Crystal record: Zn3Ag3Al2 (P-62m)

This crystal was derived from Au3Ag3Al2 (P-62m) by replacing Au by Zn.

Structure relaxed by r2SCAN in our DFT code. Also run on that structure: the hybrid HSE06 (our DFT code). Relaxed separately: PBEsol (our DFT code) and the machine-learned potential PET-OMAD-S.

Computing times, on virtual CPUs of a shared Intel Xeon server
Method | k-points | One run
r2SCAN (our DFT code) | 7×7×14 | 2.3 min on 1 CPU
PBEsol (our DFT code) | 7×7×14 | 96 s on 1 CPU
LAK (VASP) | 7×7×14 | not given
HSE06 (our DFT code) | 6×6×11 | 74 s on 8 CPUs
PET-OMAD-S | n/a | under 1 s on 1 CPU
One run is the wall time to compute the 8-atom cell from scratch, at fixed geometry with those k-points, plus any analysis of its bands, orbitals and charges, which differs between methods.

HSE06 tends to make a metal's bands too wide and its moments too large, so a GGA is often nearer to measurement. The density of states is a broadened average over interpolated bands, and can be 20% or more from the value at the Fermi level itself.

data_Zn3Ag3Al2
_symmetry_space_group_name_H-M 'P-62m'
_symmetry_Int_Tables_number 189
_cell_length_a 7.303
_cell_length_b 7.303
_cell_length_c 2.792
_cell_angle_alpha 90
_cell_angle_beta 90
_cell_angle_gamma 120
loop_
_atom_site_label
_atom_site_fract_x
_atom_site_fract_y
_atom_site_fract_z
Al1 0.3333 0.6667 0
Ag1 0 0.2426 0
Zn1 0 0.6229 0.5

Property | Method and value
Formation energy (eV/atom) | r2SCAN gives 0.067, PBEsol gives 0.045, PET-OMAD-S gives 0.023
Volume per atom (Å³) | r2SCAN gives 16.12, PBEsol gives 15.85, PET-OMAD-S gives 15.81
Density of states at E_F (states/eV per atom) | r2SCAN gives 0.31, HSE06 gives 0.24, PBEsol gives 0.35
Highest phonon at Γ (cm⁻¹) | PBEsol gives 271, PET-OMAD-S gives 276

It has no band gap in r2SCAN. It has none in HSE06 either.

At 0 K, PBEsol finds it unstable against strain. In r2SCAN it is unstable against its elements.